Relaxed structures: CaZnF5

In CaZnF5, one Zn atom in 4 was replaced by Al, Cd or Hg. All runs used one cell of 28 atoms, in which the atoms and the lattice relaxed.

CaZnF5 (C2/c), relaxed in r2SCAN:
{"group": "C2/c", "cell": {"a": 8.97, "b": 6.369, "c": 7.718, "beta": 115.46}, "sites": [["Ca", "4e", 0, 0.4506, 0.75], ["F", "4e", 0, 0.0765, 0.75], ["F", "8f", 0.0073, 0.3038, 0.4728], ["F", "8f", 0.2275, 0.0141, 0.1156], ["Zn", "4a", 0, 0, 0]]}

CaZnF5 (C2/c), relaxed in r2SCAN+D4:
{"group": "C2/c", "cell": {"a": 8.954, "b": 6.355, "c": 7.699, "beta": 115.48}, "sites": [["Ca", "4e", 0, 0.4504, 0.25], ["F", "4e", 0, 0.0764, 0.25], ["F", "8f", 0.0079, 0.3039, 0.9728], ["F", "8f", 0.2277, 0.0149, 0.616], ["Zn", "4a", 0, 0, 0]]}

CaZnF5 (C2/c), relaxed in HSEsol:
{"group": "C2/c", "cell": {"a": 8.924, "b": 6.346, "c": 7.688, "beta": 115.52}, "sites": [["Ca", "4e", 0, 0.4504, 0.25], ["F", "4e", 0, 0.0817, 0.25], ["F", "8f", 0.0062, 0.3053, 0.9712], ["F", "8f", 0.2252, 0.0127, 0.6143], ["Zn", "4a", 0, 0, 0]]}

CaZnF5 (C2/c), relaxed in HSE06:
{"group": "C2/c", "cell": {"a": 9.029, "b": 6.427, "c": 7.785, "beta": 115.57}, "sites": [["Ca", "4e", 0, 0.4508, 0.25], ["F", "4e", 0, 0.083, 0.25], ["F", "8f", 0.0061, 0.3052, 0.9708], ["F", "8f", 0.225, 0.0128, 0.6144], ["Zn", "4a", 0, 0, 0]]}

Al substituting for Zn in CaZnF5 (C2/c), 1 in 4, relaxed in r2SCAN:
{"group": "P-1", "cell": {"a": 6.3, "b": 7.682, "c": 8.929, "alpha": 81.26, "beta": 89.3, "gamma": 66.16}, "sites": [["Al", "1a", 0, 0, 0], ["Ca", "2i", 0.1733, 0.7524, 0.632], ["Ca", "2i", 0.3291, 0.2412, 0.8816], ["F", "2i", 0.042, 0.7676, 0.1133], ["F", "2i", 0.0448, 0.5168, 0.7338], ["F", "2i", 0.0712, 0.8886, 0.8355], ["F", "2i", 0.1817, 0.0279, 0.4787], ["F", "2i", 0.1916, 0.6319, 0.4159], ["F", "2i", 0.2986, 0.385, 0.0834], ["F", "2i", 0.3031, 0.964, 0.0264], ["F", "2i", 0.4303, 0.1006, 0.678], ["F", "2i", 0.4484, 0.2569, 0.3847], ["F", "2i", 0.4622, 0.4666, 0.7702], ["Zn", "1f", 0.5, 0, 0.5], ["Zn", "2i", 0.2466, 0.5084, 0.2501]]}

Al substituting for Zn in CaZnF5 (C2/c), 1 in 4, relaxed in PBEsol:
{"group": "P-1", "cell": {"a": 6.298, "b": 7.692, "c": 8.922, "alpha": 81.41, "beta": 89.34, "gamma": 66.3}, "sites": [["Al", "1a", 0, 0, 0], ["Ca", "2i", 0.1728, 0.7521, 0.6313], ["Ca", "2i", 0.3295, 0.2415, 0.8811], ["F", "2i", 0.0401, 0.768, 0.1135], ["F", "2i", 0.0467, 0.5166, 0.7347], ["F", "2i", 0.0688, 0.8884, 0.8345], ["F", "2i", 0.1795, 0.0284, 0.4813], ["F", "2i", 0.1927, 0.6303, 0.4171], ["F", "2i", 0.298, 0.385, 0.0817], ["F", "2i", 0.3045, 0.9634, 0.0251], ["F", "2i", 0.4341, 0.1021, 0.6791], ["F", "2i", 0.4513, 0.2553, 0.3837], ["F", "2i", 0.4592, 0.4687, 0.7696], ["Zn", "1f", 0.5, 0, 0.5], ["Zn", "2i", 0.247, 0.5075, 0.2498]]}

Al substituting for Zn in CaZnF5 (C2/c), 1 in 4, relaxed in HSEsol:
{"group": "P-1", "cell": {"a": 6.201, "b": 7.689, "c": 8.889, "alpha": 81.86, "beta": 89.38, "gamma": 66.56}, "sites": [["Al", "1a", 0, 0, 0], ["Ca", "2i", 0.1749, 0.7513, 0.6328], ["Ca", "2i", 0.329, 0.239, 0.883], ["F", "2i", 0.0406, 0.7717, 0.1139], ["F", "2i", 0.0468, 0.514, 0.7373], ["F", "2i", 0.0699, 0.8867, 0.836], ["F", "2i", 0.181, 0.0272, 0.4812], ["F", "2i", 0.1881, 0.6312, 0.4164], ["F", "2i", 0.2983, 0.3923, 0.0799], ["F", "2i", 0.3053, 0.965, 0.0252], ["F", "2i", 0.433, 0.1037, 0.6749], ["F", "2i", 0.453, 0.2574, 0.3798], ["F", "2i", 0.4606, 0.4639, 0.7676], ["Zn", "1f", 0.5, 0, 0.5], ["Zn", "2i", 0.2481, 0.5081, 0.2504]]}

Al substituting for Zn in CaZnF5 (C2/c), 1 in 4, relaxed in HSE06:
{"group": "P-1", "cell": {"a": 6.279, "b": 7.778, "c": 8.984, "alpha": 81.92, "beta": 89.38, "gamma": 66.58}, "sites": [["Al", "1a", 0, 0, 0], ["Ca", "2i", 0.1743, 0.7518, 0.6335], ["Ca", "2i", 0.3295, 0.2387, 0.8834], ["F", "2i", 0.0387, 0.7736, 0.1136], ["F", "2i", 0.0464, 0.5136, 0.7369], ["F", "2i", 0.0691, 0.8867, 0.8368], ["F", "2i", 0.1809, 0.0279, 0.4809], ["F", "2i", 0.1899, 0.6299, 0.417], ["F", "2i", 0.2969, 0.393, 0.08], ["F", "2i", 0.3045, 0.9641, 0.0252], ["F", "2i", 0.4331, 0.1045, 0.6744], ["F", "2i", 0.4551, 0.2564, 0.3789], ["F", "2i", 0.4609, 0.4638, 0.7682], ["Zn", "1f", 0.5, 0, 0.5], ["Zn", "2i", 0.2484, 0.5079, 0.2507]]}

Cd substituting for Zn in CaZnF5 (C2/c), 1 in 4, relaxed in r2SCAN:
{"group": "P-1", "cell": {"a": 6.458, "b": 7.813, "c": 9.062, "alpha": 81.0, "beta": 89.38, "gamma": 66.14}, "sites": [["Ca", "2i", 0.0737, 0.7472, 0.613], ["Ca", "2i", 0.4122, 0.2635, 0.8653], ["Cd", "1a", 0, 0, 0], ["F", "2i", 0.0337, 0.8862, 0.8113], ["F", "2i", 0.0575, 0.479, 0.7707], ["F", "2i", 0.1886, 0.5995, 0.4189], ["F", "2i", 0.2116, 0.9709, 0.519], ["F", "2i", 0.2271, 0.7292, 0.1295], ["F", "2i", 0.3028, 0.2419, 0.3721], ["F", "2i", 0.3127, 0.0204, 0.9822], ["F", "2i", 0.3318, 0.3737, 0.0801], ["F", "2i", 0.4211, 0.5406, 0.7258], ["F", "2i", 0.4437, 0.1245, 0.6645], ["Zn", "1f", 0.5, 0, 0.5], ["Zn", "2i", 0.2631, 0.4857, 0.2499]]}

Cd substituting for Zn in CaZnF5 (C2/c), 1 in 4, relaxed in PBEsol:
{"group": "P-1", "cell": {"a": 6.439, "b": 7.826, "c": 9.049, "alpha": 81.27, "beta": 89.44, "gamma": 66.22}, "sites": [["Ca", "2i", 0.0744, 0.7473, 0.6134], ["Ca", "2i", 0.412, 0.2634, 0.8656], ["Cd", "1a", 0, 0, 0], ["F", "2i", 0.0405, 0.8853, 0.8113], ["F", "2i", 0.0597, 0.4793, 0.7683], ["F", "2i", 0.1899, 0.6012, 0.4202], ["F", "2i", 0.2093, 0.972, 0.5179], ["F", "2i", 0.2268, 0.7309, 0.1295], ["F", "2i", 0.3002, 0.2427, 0.3726], ["F", "2i", 0.3137, 0.0208, 0.9846], ["F", "2i", 0.3278, 0.3752, 0.0783], ["F", "2i", 0.4207, 0.5391, 0.7279], ["F", "2i", 0.4439, 0.1238, 0.6664], ["Zn", "1f", 0.5, 0, 0.5], ["Zn", "2i", 0.2621, 0.4866, 0.25]]}

Cd substituting for Zn in CaZnF5 (C2/c), 1 in 4, relaxed in HSEsol:
{"group": "P-1", "cell": {"a": 6.443, "b": 7.763, "c": 9.002, "alpha": 81.01, "beta": 89.41, "gamma": 66.07}, "sites": [["Ca", "2i", 0.0738, 0.7485, 0.6124], ["Ca", "2i", 0.4098, 0.268, 0.8635], ["Cd", "1a", 0, 0, 0], ["F", "2i", 0.0397, 0.8879, 0.8162], ["F", "2i", 0.0591, 0.4787, 0.7709], ["F", "2i", 0.1895, 0.5994, 0.4174], ["F", "2i", 0.2098, 0.9695, 0.52], ["F", "2i", 0.2322, 0.7291, 0.1289], ["F", "2i", 0.2985, 0.242, 0.3739], ["F", "2i", 0.3092, 0.0225, 0.984], ["F", "2i", 0.3316, 0.372, 0.0826], ["F", "2i", 0.4178, 0.5435, 0.7249], ["F", "2i", 0.4463, 0.1209, 0.665], ["Zn", "1f", 0.5, 0, 0.5], ["Zn", "2i", 0.2635, 0.4852, 0.2502]]}

Cd substituting for Zn in CaZnF5 (C2/c), 1 in 4, relaxed in HSE06:
{"group": "P-1", "cell": {"a": 6.517, "b": 7.861, "c": 9.11, "alpha": 81.13, "beta": 89.42, "gamma": 66.09}, "sites": [["Ca", "2i", 0.0744, 0.7484, 0.6129], ["Ca", "2i", 0.4099, 0.268, 0.8637], ["Cd", "1a", 0, 0, 0], ["F", "2i", 0.0401, 0.8867, 0.8167], ["F", "2i", 0.0597, 0.4777, 0.7708], ["F", "2i", 0.1887, 0.6007, 0.417], ["F", "2i", 0.21, 0.9694, 0.5198], ["F", "2i", 0.233, 0.7296, 0.1292], ["F", "2i", 0.2966, 0.2431, 0.3743], ["F", "2i", 0.3084, 0.0235, 0.9833], ["F", "2i", 0.3306, 0.3732, 0.0828], ["F", "2i", 0.4184, 0.5431, 0.7246], ["F", "2i", 0.4469, 0.1201, 0.6651], ["Zn", "1f", 0.5, 0, 0.5], ["Zn", "2i", 0.2628, 0.486, 0.2503]]}

Hg substituting for Zn in CaZnF5 (C2/c), 1 in 4, relaxed in r2SCAN:
{"group": "P-1", "cell": {"a": 6.487, "b": 7.801, "c": 8.98, "alpha": 81.5, "beta": 89.65, "gamma": 66.42}, "sites": [["Ca", "2i", 0.0717, 0.7487, 0.6061], ["Ca", "2i", 0.4049, 0.2799, 0.8591], ["F", "2i", 0.0253, 0.9392, 0.7963], ["F", "2i", 0.0547, 0.4922, 0.7769], ["F", "2i", 0.1753, 0.6273, 0.3993], ["F", "2i", 0.2122, 0.9682, 0.5206], ["F", "2i", 0.251, 0.6998, 0.1026], ["F", "2i", 0.2924, 0.2531, 0.394], ["F", "2i", 0.3, 0.0248, 0.9902], ["F", "2i", 0.3452, 0.3324, 0.0941], ["F", "2i", 0.4147, 0.551, 0.7201], ["F", "2i", 0.462, 0.1025, 0.6802], ["Hg", "1a", 0, 0, 0], ["Zn", "1f", 0.5, 0, 0.5], ["Zn", "2i", 0.267, 0.477, 0.2483]]}

Hg substituting for Zn in CaZnF5 (C2/c), 1 in 4, relaxed in PBEsol:
{"group": "P-1", "cell": {"a": 6.46, "b": 7.85, "c": 9.052, "alpha": 81.35, "beta": 89.24, "gamma": 66.38}, "sites": [["Ca", "2i", 0.0734, 0.747, 0.6066], ["Ca", "2i", 0.4038, 0.2754, 0.8587], ["F", "2i", 0.0457, 0.9071, 0.8084], ["F", "2i", 0.0558, 0.4873, 0.7695], ["F", "2i", 0.1912, 0.6005, 0.4174], ["F", "2i", 0.2081, 0.9708, 0.5213], ["F", "2i", 0.2379, 0.7201, 0.1256], ["F", "2i", 0.297, 0.2387, 0.3739], ["F", "2i", 0.3105, 0.0218, 0.9905], ["F", "2i", 0.3326, 0.3644, 0.0781], ["F", "2i", 0.4138, 0.5498, 0.7276], ["F", "2i", 0.4457, 0.125, 0.6678], ["Hg", "1a", 0, 0, 0], ["Zn", "1f", 0.5, 0, 0.5], ["Zn", "2i", 0.2674, 0.4781, 0.2498]]}

Hg substituting for Zn in CaZnF5 (C2/c), 1 in 4, relaxed in HSEsol:
{"group": "P-1", "cell": {"a": 6.581, "b": 7.756, "c": 8.927, "alpha": 81.68, "beta": 89.36, "gamma": 66.04}, "sites": [["Ca", "2i", 0.0718, 0.7554, 0.5984], ["Ca", "2i", 0.3896, 0.3107, 0.8441], ["F", "2i", 0.0124, 0.9394, 0.802], ["F", "2i", 0.0452, 0.5123, 0.7741], ["F", "2i", 0.1766, 0.6055, 0.405], ["F", "2i", 0.2092, 0.9711, 0.5203], ["F", "2i", 0.262, 0.6936, 0.1127], ["F", "2i", 0.2661, 0.0393, 0.9757], ["F", "2i", 0.3119, 0.2367, 0.3861], ["F", "2i", 0.3523, 0.3261, 0.0872], ["F", "2i", 0.4068, 0.5701, 0.7138], ["F", "2i", 0.4514, 0.1175, 0.6759], ["Hg", "1a", 0, 0, 0], ["Zn", "1f", 0.5, 0, 0.5], ["Zn", "2i", 0.2729, 0.4671, 0.246]]}

Hg substituting for Zn in CaZnF5 (C2/c), 1 in 4, relaxed in HSE06:
{"group": "P-1", "cell": {"a": 6.669, "b": 7.866, "c": 9.051, "alpha": 81.79, "beta": 89.07, "gamma": 66.05}, "sites": [["Ca", "2i", 0.0721, 0.7559, 0.5975], ["Ca", "2i", 0.3848, 0.3157, 0.8411], ["F", "2i", 0.0215, 0.9306, 0.8062], ["F", "2i", 0.0425, 0.5152, 0.7731], ["F", "2i", 0.1767, 0.5987, 0.409], ["F", "2i", 0.2085, 0.972, 0.5192], ["F", "2i", 0.2587, 0.0475, 0.9741], ["F", "2i", 0.2628, 0.6977, 0.1205], ["F", "2i", 0.3149, 0.2325, 0.3816], ["F", "2i", 0.3534, 0.3347, 0.083], ["F", "2i", 0.4058, 0.5717, 0.7121], ["F", "2i", 0.4457, 0.1236, 0.6728], ["Hg", "1a", 0, 0, 0], ["Zn", "1f", 0.5, 0, 0.5], ["Zn", "2i", 0.274, 0.4669, 0.2465]]}
